Relaxed structures: PtPd6Au

In PtPd6Au, every Au atom was replaced by Cu, Ag, Cd or Hg. Each began in the structure of PtPd6Au, and the atoms and the lattice relaxed within its symmetry.

PtPd6Au (P4/mmm), relaxed in r2SCAN (VASP):
{"group": "P4/mmm", "cell": {"a": 3.945, "c": 7.872}, "sites": [["Au", "1d", 0.5, 0.5, 0.5], ["Pd", "1a", 0, 0, 0], ["Pd", "1b", 0, 0, 0.5], ["Pd", "4i", 0, 0.5, 0.2459], ["Pt", "1c", 0.5, 0.5, 0]]}

PtPd6Cu (P4/mmm), relaxed in PBEsol (Quantum ESPRESSO):
{"group": "P4/mmm", "cell": {"a": 3.848, "c": 7.71}, "sites": [["Cu", "1d", 0.5, 0.5, 0.5], ["Pd", "1a", 0, 0, 0], ["Pd", "1b", 0, 0, 0.5], ["Pd", "4i", 0, 0.5, 0.256], ["Pt", "1c", 0.5, 0.5, 0]]}

PtPd6Hg (P4/mmm), relaxed in PBEsol (Quantum ESPRESSO):
{"group": "P4/mmm", "cell": {"a": 3.915, "c": 7.931}, "sites": [["Hg", "1d", 0.5, 0.5, 0.5], ["Pd", "1a", 0, 0, 0], ["Pd", "1b", 0, 0, 0.5], ["Pd", "4i", 0, 0.5, 0.2435], ["Pt", "1c", 0.5, 0.5, 0]]}

PtPd6Cu (P4/mmm), held on the lattice of PtPd6Au, relaxed in r2SCAN (VASP):
{"group": "P4/mmm", "cell": {"a": 3.945, "c": 7.872}, "sites": [["Cu", "1d", 0.5, 0.5, 0.5], ["Pd", "1a", 0, 0, 0], ["Pd", "1b", 0, 0, 0.5], ["Pd", "4i", 0, 0.5, 0.256], ["Pt", "1c", 0.5, 0.5, 0]]}

PtPd6Cu (P4/mmm), held on the lattice of PtPd6Au, relaxed in PBEsol (Quantum ESPRESSO):
{"group": "P4/mmm", "cell": {"a": 3.908, "c": 7.809}, "sites": [["Cu", "1d", 0.5, 0.5, 0.5], ["Pd", "1a", 0, 0, 0], ["Pd", "1b", 0, 0, 0.5], ["Pd", "4i", 0, 0.5, 0.2553], ["Pt", "1c", 0.5, 0.5, 0]]}
